Tetragonal TaWS8 from first principles

This crystal was built from TaNbTe8 (P422; itself made from NbTe4 by substitution) by replacing Nb by W, then replacing Te by S.

How was it computed?
We optimised the atoms and lattice with plane-wave PBE in our DFT code, keeping the symmetry. For comparison we relaxed it with the machine-learned potential PET-OMat-S and r2SCAN (our DFT code).

Computing times, on virtual CPUs of a shared Intel Xeon (Granite Rapids) server
Method | k-points | One run
PBE (our DFT code) | 6×6×5 | 59 s on 1 CPU
r2SCAN (our DFT code) | 6×6×5 | 27 s on 1 CPU
PET-OMat-S | n/a | under 1 s on 1 CPU
One run is the wall time to compute the 10-atom cell from scratch, at fixed geometry with those k-points, plus any analysis of its bands, orbitals and charges, which differs between methods.

A machine-learned potential finds that this structure, once disturbed, distorts and gains at least 16 meV per atom. The density of states is a broadened average over interpolated bands, and can be 20% or more from the value at the Fermi level itself. The formation energy's elemental references include the S8 molecule.

Where are the atoms?
data_TaWS8
_symmetry_space_group_name_H-M 'P422'
_symmetry_Int_Tables_number 89
_cell_length_a 5.552
_cell_length_b 5.552
_cell_length_c 6.096
_cell_angle_alpha 90
_cell_angle_beta 90
_cell_angle_gamma 90
loop_
_atom_site_label
_atom_site_fract_x
_atom_site_fract_y
_atom_site_fract_z
W1 0 0 0
S1 0.1273 0.3427 0.2444
Ta1 0 0 0.5

What is known of its stability?
At 0 K, PBE finds it unstable, with imaginary vibration at the zone centre (down to 116i cm⁻¹).

What does the calculation predict?
Property | Method and value
Formation energy (eV/atom) | PBE gives −0.372, PET-OMat-S gives −0.353, r2SCAN gives −0.459
Volume per atom (Å³) | PBE gives 18.79, PET-OMat-S gives 18.32, r2SCAN gives 18.49
Bulk modulus (GPa) | PBE gives 72, PET-OMat-S gives 64
Density of states at E_F (states/eV per atom) | PBE gives 0.27, r2SCAN gives 0.22

It has no band gap in PBE, and the states at the Fermi level are mainly S p and W d. LDA in the program VASP disagrees on the formation energy, giving −0.619 eV/atom.